LiBaP (P-62m)

The starting structure is that of NaBaP (P-62m), with Na replaced by Li.

How was it computed?
We optimised the atoms and lattice with plane-wave PBEsol in our DFT code, keeping the symmetry. We then ran G0W0@PBE (VASP) on the result. For comparison we relaxed it with r2SCAN+SOC (our DFT code) and the machine-learned potential MACE-MPA-0.

Computing times, on virtual CPUs of a shared Intel Xeon (Granite Rapids) server
Method | k-points | One run
PBEsol (our DFT code) | 4×4×6 | 16 s on 1 CPU
r2SCAN+SOC (our DFT code) | 4×4×6 | 1.8 min on 6 CPUs
HSE06 (VASP) | 2×2×3 | not given
G0W0@PBE (VASP) | 2×2×3 | not given
MACE-MPA-0 | n/a | under 1 s on 1 CPU
One run is the wall time to compute the 9-atom cell from scratch, at fixed geometry with those k-points, plus any analysis of its bands, orbitals and charges, which differs between methods.

The G0W0@PBE gap is rough, as its k-mesh is coarse. The formation energy's elemental references include orthorhombic P.

Where are the atoms?
The crystal is hexagonal (P-62m). Its primitive cell in extended XYZ format, in Å:
9
Lattice="3.7764 -6.541 0 3.7764 6.541 0 0 0 4.522" pbc="T T T"
Li 0.891 -1.543 0
Li 5.771 0 0
Li 0.891 1.543 0
P 3.776 -2.18 0
P 0 0 2.261
P 3.776 2.18 0
Ba 2.196 3.804 2.261
Ba 2.196 -3.804 2.261
Ba 3.16 0 2.261

What is known of its stability?
At 0 K, PBEsol finds no imaginary vibration at the zone centre.

What does the calculation predict?
Band gap (eV): PBEsol gives 0.71, G0W0@PBE gives 1.42
Formation energy (eV/atom): PBEsol gives −0.901, r2SCAN+SOC gives −1.033, MACE-MPA-0 gives −0.838
Volume per atom (Å³): PBEsol gives 24.82, r2SCAN+SOC gives 25.97, MACE-MPA-0 gives 25.61
Bulk modulus (GPa): PBEsol gives 40, MACE-MPA-0 gives 38
Harmonic-mean electron mass (m_e): PBEsol gives 0.363
Harmonic-mean hole mass (m_e): PBEsol gives 0.29
Shear modulus (GPa): PBEsol gives 17, MACE-MPA-0 gives 11
Highest TO phonon at Γ (cm⁻¹): PBEsol gives 289, MACE-MPA-0 gives 257

In PBEsol the gap is direct; the valence edge is mainly P p; the conduction edge is mainly Ba d.